Relaxed structures: Sn5Ge2Si9

In Sn5Ge2Si9, one Ge atom in 4 (next to 1 Ge, 1 Si and 2 Sn) was replaced by Ga or As. All runs used one cell of 32 atoms, in which the atoms and the lattice relaxed.

Sn5Ge2Si9 (P1), relaxed in PBEsol (our DFT code):
32
Lattice="-0.001 8.0643 0.0086 1.8064 4.0246 -6.9564 -13.8655 2.0178 0.0546" pbc="T T T"
Si -2.196 6.042 -6.893
Si -2.196 10.074 -6.889
Si -5.619 8.06 -6.568
Si -5.619 12.092 -6.564
Si -11.856 8.055 -5.82
Si -11.856 12.087 -5.815
Sn -1.649 4.025 -5.401
Sn -1.65 8.057 -5.396
Ge -9.545 8.059 -5.247
Ge -9.545 12.092 -5.243
Sn 1.014 4.02 -4.649
Sn 1.013 8.052 -4.644
Sn -5.287 4.029 -4.02
Sn -5.288 8.061 -4.016
Sn -9.328 6.042 -3.638
Sn -9.328 10.074 -3.634
Si -2.88 4.03 -3.11
Si -2.88 8.062 -3.105
Sn -6.714 6.045 -2.854
Sn -6.714 10.077 -2.85
Si -12.944 6.051 -1.952
Si -12.945 10.083 -1.948
Si -2.519 2.013 -1.841
Si -2.52 6.045 -1.837
Si -10.595 6.054 -1.386
Si -10.595 10.087 -1.382
Si -0.176 2.015 -1.232
Si -0.177 6.048 -1.228
Si -6.349 2.019 -0.356
Si -6.35 6.051 -0.352
Ge -9.835 4.037 -0.214
Ge -9.835 8.069 -0.21

Sn5Ge2Si9 (P1), relaxed in vdW-DF3-opt1 (Quantum ESPRESSO):
32
Lattice="-0.0007 8.0867 0.0092 1.8111 4.0353 -6.9748 -13.917 2.023 0.0507" pbc="T T T"
Si -2.209 6.058 -6.91
Si -2.209 10.101 -6.906
Si -5.645 8.081 -6.586
Si -5.645 12.125 -6.582
Si -11.897 8.073 -5.837
Si -11.897 12.116 -5.832
Sn -1.653 4.035 -5.414
Sn -1.654 8.078 -5.41
Ge -9.58 8.086 -5.263
Ge -9.581 12.129 -5.259
Sn 1.015 4.027 -4.663
Sn 1.015 8.07 -4.659
Sn -5.312 4.039 -4.03
Sn -5.313 8.082 -4.025
Sn -9.361 6.063 -3.654
Sn -9.362 10.107 -3.649
Si -2.896 4.04 -3.12
Si -2.896 8.084 -3.116
Sn -6.742 6.06 -2.869
Sn -6.742 10.103 -2.864
Si -12.988 6.067 -1.961
Si -12.988 10.111 -1.956
Si -2.528 2.018 -1.845
Si -2.528 6.061 -1.841
Si -10.63 6.072 -1.392
Si -10.631 10.115 -1.387
Si -0.175 2.021 -1.233
Si -0.175 6.064 -1.229
Si -6.376 2.024 -0.363
Si -6.376 6.068 -0.359
Ge -9.873 4.048 -0.215
Ge -9.873 8.092 -0.21

Ga substituting for Ge (next to 1 Ge, 1 Si and 2 Sn) in Sn5Ge2Si9 (P1), 1 in 4, relaxed in PBEsol (our DFT code):
32
Lattice="0 8.0129 -0.0006 1.7997 4.007 -6.946 -13.945 2.0033 0.0172" pbc="T T T"
Si -2.221 6.006 -6.898
Si -2.226 10.022 -6.902
Si -5.653 8.01 -6.595
Si -5.678 12.024 -6.593
Si -11.935 8.012 -5.869
Si -11.9 12.02 -5.83
Sn -1.677 4.003 -5.388
Ga -9.628 8.025 -5.369
Sn -1.683 8.02 -5.398
Ge -9.602 12.011 -5.186
Sn 0.981 8.007 -4.657
Sn 0.986 4.012 -4.647
Sn -5.336 4.022 -4.042
Sn -5.349 7.998 -4.034
Sn -9.404 6.107 -3.663
Sn -9.39 9.92 -3.64
Si -2.937 4.012 -3.12
Si -2.943 8.005 -3.129
Sn -6.799 6 -2.86
Sn -6.771 10.027 -2.875
Si -12.986 6 -1.988
Si -12.983 10.024 -1.994
Si -2.545 1.998 -1.867
Si -2.519 6.014 -1.846
Si -10.631 5.995 -1.413
Si -10.634 10.032 -1.399
Si -0.205 1.999 -1.253
Si -0.158 6.012 -1.233
Si -6.365 2 -0.378
Si -6.371 6.014 -0.369
Ge -9.849 4.011 -0.232
Ge -9.913 8.01 -0.203

Ga substituting for Ge (next to 1 Ge, 1 Si and 2 Sn) in Sn5Ge2Si9 (P1), 1 in 4, relaxed in vdW-DF3-opt1 (Quantum ESPRESSO):
32
Lattice="0 8.0341 -0.0004 1.8035 4.0174 -6.9646 -13.9916 2.0086 0.0128" pbc="T T T"
Si -2.234 6.022 -6.916
Si -2.239 10.049 -6.92
Si -5.678 8.031 -6.612
Si -5.704 12.055 -6.611
Si -11.973 8.033 -5.887
Si -11.938 12.05 -5.847
Sn -1.682 4.014 -5.403
Ga -9.663 8.046 -5.388
Sn -1.689 8.041 -5.412
Ge -9.635 12.044 -5.2
Sn 0.985 4.022 -4.663
Sn 0.979 8.027 -4.671
Sn -5.357 4.033 -4.053
Sn -5.371 8.019 -4.043
Sn -9.431 6.126 -3.678
Sn -9.416 9.945 -3.657
Si -2.95 4.023 -3.131
Si -2.957 8.027 -3.139
Sn -6.823 6.015 -2.874
Sn -6.794 10.054 -2.89
Si -13.026 6.015 -1.999
Si -13.023 10.051 -2.005
Si -2.554 2.004 -1.872
Si -2.527 6.029 -1.85
Si -10.663 6.01 -1.421
Si -10.664 10.058 -1.409
Si -0.205 2.005 -1.255
Si -0.156 6.027 -1.235
Si -6.391 2.005 -0.385
Si -6.396 6.029 -0.375
Ge -9.884 4.021 -0.232
Ge -9.95 8.031 -0.202

Ga substituting for Ge (next to 1 Ge, 1 Si and 2 Sn) in Sn5Ge2Si9 (P1), 1 in 4, relaxed in r2SCAN (our DFT code):
32
Lattice="-0.0001 8.0442 -0.0001 1.804 4.0222 -6.9625 -14.0037 2.0114 0.0108" pbc="T T T"
Si -2.244 6.03 -6.917
Si -2.249 10.059 -6.919
Si -5.699 8.043 -6.613
Si -5.715 12.068 -6.603
Si -11.984 8.045 -5.884
Si -11.96 12.066 -5.847
Sn -1.695 4.018 -5.409
Sn -1.702 8.049 -5.414
Ga -9.683 8.047 -5.348
Ge -9.659 12.065 -5.213
Sn 0.972 4.03 -4.677
Sn 0.967 8.036 -4.68
Sn -5.358 4.03 -4.047
Sn -5.366 8.037 -4.048
Sn -9.411 6.109 -3.663
Sn -9.401 9.981 -3.66
Si -2.951 4.026 -3.132
Si -2.957 8.039 -3.135
Sn -6.801 6.028 -2.874
Sn -6.786 10.062 -2.879
Si -13.031 6.025 -2.013
Si -13.03 10.063 -2.015
Si -2.547 2.009 -1.869
Si -2.528 6.035 -1.851
Si -10.672 6.013 -1.423
Si -10.671 10.076 -1.424
Si -0.19 2.01 -1.253
Si -0.149 6.034 -1.236
Si -6.403 2.008 -0.378
Si -6.408 6.037 -0.376
Ge -9.921 4.022 -0.215
Ge -9.967 8.045 -0.212

Ga substituting for Ge (next to 1 Ge, 1 Si and 2 Sn) in Sn5Ge2Si9 (P1), 1 in 4, relaxed in HSE06 (our DFT code):
32
Lattice="0.0013 8.0484 -0.0049 1.7972 4.0288 -6.9459 -14.0083 2.01 -0.0067" pbc="T T T"
Si -2.248 6.041 -6.909
Si -2.253 10.07 -6.911
Si -5.697 8.05 -6.604
Si -5.721 12.079 -6.591
Si -12.004 8.049 -5.875
Si -11.975 12.077 -5.847
Sn -1.709 4.029 -5.402
Ga -9.685 8.05 -5.358
Sn -1.711 8.061 -5.407
Ge -9.661 12.064 -5.214
Sn 0.95 4.037 -4.663
Sn 0.953 8.047 -4.672
Sn -5.384 4.032 -4.039
Sn -5.38 8.043 -4.05
Sn -9.397 6.109 -3.667
Sn -9.394 9.981 -3.659
Si -2.972 4.031 -3.137
Si -2.97 8.045 -3.14
Sn -6.799 6.039 -2.871
Sn -6.787 10.064 -2.881
Si -13.028 6.024 -2.03
Si -13.03 10.067 -2.038
Si -2.553 2.014 -1.878
Si -2.532 6.04 -1.862
Si -10.665 6.011 -1.447
Si -10.668 10.078 -1.445
Si -0.194 2.01 -1.25
Si -0.149 6.038 -1.244
Si -6.406 2.006 -0.384
Si -6.41 6.041 -0.382
Ge -9.912 4.022 -0.233
Ge -9.967 8.045 -0.229

As substituting for Ge (next to 1 Ge, 1 Si and 2 Sn) in Sn5Ge2Si9 (P1), 1 in 4, relaxed in PBEsol (our DFT code):
32
Lattice="0.0038 8.0528 -0.0208 1.8334 4.045 -7.0053 -13.8273 2.0065 0.1066" pbc="T T T"
Si -2.15 6.055 -6.935
Si -2.136 10.084 -6.937
Si -5.558 8.074 -6.631
Si -5.549 12.093 -6.601
Si -11.767 8.074 -5.806
Si -11.823 12.106 -5.843
Sn -1.602 4.053 -5.416
Sn -1.597 8.062 -5.434
As -9.433 8.038 -5.255
Ge -9.506 12.095 -5.292
Sn 1.07 4.064 -4.668
Sn 1.073 8.085 -4.682
Sn -5.268 8.068 -4.07
Sn -5.271 4.026 -4.021
Sn -9.337 6.001 -3.575
Sn -9.333 10.114 -3.625
Si -2.856 4.018 -3.124
Si -2.858 8.055 -3.145
Sn -6.685 6.064 -2.873
Sn -6.697 10.062 -2.877
Si -12.916 6.03 -1.922
Si -2.516 6.039 -1.861
Si -12.907 10.052 -1.934
Si -2.495 2.008 -1.833
Si -10.582 10.027 -1.368
Si -0.183 6.04 -1.255
Si -10.598 6.054 -1.333
Si -0.144 2.009 -1.225
Si -6.327 2.005 -0.353
Si -6.314 6.045 -0.366
Ge -9.789 4.02 -0.275
Ge -9.787 8.048 -0.176

As substituting for Ge (next to 1 Ge, 1 Si and 2 Sn) in Sn5Ge2Si9 (P1), 1 in 4, relaxed in vdW-DF3-opt1 (Quantum ESPRESSO):
32
Lattice="0.0045 8.0812 -0.0244 1.8387 4.0625 -7.0213 -13.8861 2.0124 0.1005" pbc="T T T"
Si -2.165 6.075 -6.952
Si -2.152 10.121 -6.956
Si -5.583 8.109 -6.654
Si -5.577 12.142 -6.622
Si -11.868 12.171 -5.862
Si -11.827 8.123 -5.821
Sn -1.609 8.091 -5.45
Sn -1.612 4.066 -5.429
As -9.479 8.029 -5.274
Ge -9.547 12.112 -5.306
Sn 1.064 4.099 -4.68
Sn 1.065 8.141 -4.7
Sn -5.294 8.102 -4.085
Sn -5.297 4.048 -4.032
Sn -9.37 5.988 -3.579
Sn -9.36 10.12 -3.647
Si -2.876 8.083 -3.157
Si -2.874 4.034 -3.134
Sn -6.711 6.093 -2.893
Sn -6.72 10.105 -2.899
Si -12.967 6.051 -1.93
Si -2.524 6.061 -1.867
Si -12.956 10.089 -1.948
Si -2.506 2.016 -1.839
Si -10.62 10.065 -1.384
Si -10.641 6.079 -1.336
Si -0.181 6.064 -1.258
Si -0.146 2.017 -1.226
Si -6.356 2.013 -0.362
Si -6.343 6.07 -0.378
Ge -9.826 4.039 -0.286
Ge -9.831 8.082 -0.178

As substituting for Ge (next to 1 Ge, 1 Si and 2 Sn) in Sn5Ge2Si9 (P1), 1 in 4, relaxed in r2SCAN (our DFT code):
32
Lattice="0.0051 8.1016 -0.0263 1.8338 4.0745 -7.0061 -13.9007 2.0165 0.0857" pbc="T T T"
Si -2.183 6.096 -6.942
Si -2.172 10.152 -6.949
Si -5.606 8.128 -6.64
Si -5.601 12.175 -6.617
Si -11.884 12.185 -5.858
Si -11.852 8.129 -5.818
Sn -1.639 4.081 -5.426
Sn -1.634 8.119 -5.448
As -9.519 8.071 -5.267
Ge -9.573 12.155 -5.286
Sn 1.037 4.094 -4.689
Sn 1.041 8.146 -4.707
Sn -5.298 8.11 -4.077
Sn -5.307 4.055 -4.029
Sn -9.347 6.032 -3.592
Sn -9.333 10.153 -3.649
Si -2.885 8.107 -3.15
Si -2.888 4.049 -3.128
Sn -6.696 6.101 -2.89
Sn -6.696 10.122 -2.905
Si -12.965 6.063 -1.951
Si -12.958 10.115 -1.967
Si -2.518 6.079 -1.865
Si -2.504 2.026 -1.837
Si -10.639 6.088 -1.363
Si -10.623 10.094 -1.404
Si -0.166 6.077 -1.258
Si -0.135 2.024 -1.225
Si -6.372 2.018 -0.368
Si -6.361 6.084 -0.379
Ge -9.855 4.051 -0.28
Ge -9.86 8.101 -0.184

As substituting for Ge (next to 1 Ge, 1 Si and 2 Sn) in Sn5Ge2Si9 (P1), 1 in 4, relaxed in HSE06 (our DFT code):
32
Lattice="0.0077 8.1374 0.0017 1.807 4.069 -6.9243 -13.9035 2.021 0.0349" pbc="T T T"
Si -2.223 6.089 -6.859
Si -2.208 10.163 -6.861
Si -5.62 8.063 -6.563
Si -5.616 12.131 -6.54
Si -11.893 8.116 -5.783
Si -11.912 12.188 -5.795
Sn -1.671 4.064 -5.382
Sn -1.674 8.124 -5.389
As -9.557 8.069 -5.209
Ge -9.595 12.143 -5.249
Sn 1.006 4.062 -4.642
Sn 1.001 8.133 -4.649
Sn -5.333 4.235 -3.988
Sn -5.318 8.307 -4.017
Sn -9.307 5.995 -3.616
Sn -9.313 10.151 -3.622
Si -2.918 4.048 -3.097
Si -2.912 8.126 -3.1
Sn -6.681 6.291 -2.869
Sn -6.681 10.33 -2.875
Si -12.972 6.089 -1.965
Si -12.96 10.146 -1.968
Si -2.513 2.01 -1.827
Si -2.526 6.084 -1.847
Si -10.631 6.099 -1.395
Si -10.624 10.121 -1.391
Si -0.143 2.026 -1.221
Si -0.173 6.102 -1.228
Si -6.384 1.956 -0.379
Si -6.374 6.033 -0.372
Ge -9.855 4.037 -0.288
Ge -9.841 8.106 -0.216
